Monoclinic In5P4As from first principles

The starting structure is that of InP (F-43m), with 1/5 of the P replaced by As in one ordered arrangement.

VASP relaxed the cell in r2SCAN, with PBE PAW potentials (P, As, In_d), a 450 eV cutoff, Gaussian smearing of 0.02 eV. That geometry also served for the hybrid HSE06@PBE (GPAW). A copy was also relaxed with PBEsol (VASP).

Computing times, on virtual CPUs of a shared Intel Xeon server
Method | k-points | One run
r2SCAN (VASP) | 7×7×7 | not given
r2SCAN (GPAW) | 7×7×7 | 29 min on 8 CPUs
PBEsol (VASP) | 7×7×7 | not given
SCAN (GPAW) | 7×7×7 | 27 min on 8 CPUs
HSE06@PBE (GPAW) | 4×4×4 | 21 min on 8 CPUs
One run is the wall time to compute the 10-atom cell from scratch, at fixed geometry with those k-points, plus any analysis of its bands, orbitals and charges, which differs between methods.

The formation energy's elemental references include orthorhombic P.

The crystal is monoclinic (Cm). Its primitive cell in extended XYZ format, in Å:
10
Lattice="0 -4.2048 0 6.9718 -2.1024 -0.001 1.9001 2.1024 8.9622" pbc="T T T"
P 6.984 -2.102 4.94
P 0.621 -2.102 1.329
P 3.164 -2.102 6.756
P 6.334 0 8.476
As 3.809 -4.205 3.143
In 6.95 -2.102 0.009
In 2.519 0 5.44
In 3.148 -2.102 1.724
In 5.696 -2.102 7.155
In 6.403 -4.205 3.593

Property | r2SCAN | HSE06@PBE | PBEsol
Band gap (eV) | 0.81 | 1.00 | 0.34
Formation energy (eV/atom) | −0.373 | n/a | −0.200
Volume per atom (Å³) | 26.27 | n/a | 25.94
Harmonic-mean electron mass (m_e) | 0.059 | n/a | 0.029
Harmonic-mean hole mass (m_e) | 0.15 | n/a | 0.08

In r2SCAN the gap is direct; the valence edge is mainly P p and As p; the conduction edge is mainly In s and P s.

A sample of this composition has been made, with a cell that fits F-43m (quoted by Kekelidze et al., 2022).

At 0 K, the machine-learned potential PET-OMAD-S finds no imaginary vibration in a supercell of 80 atoms.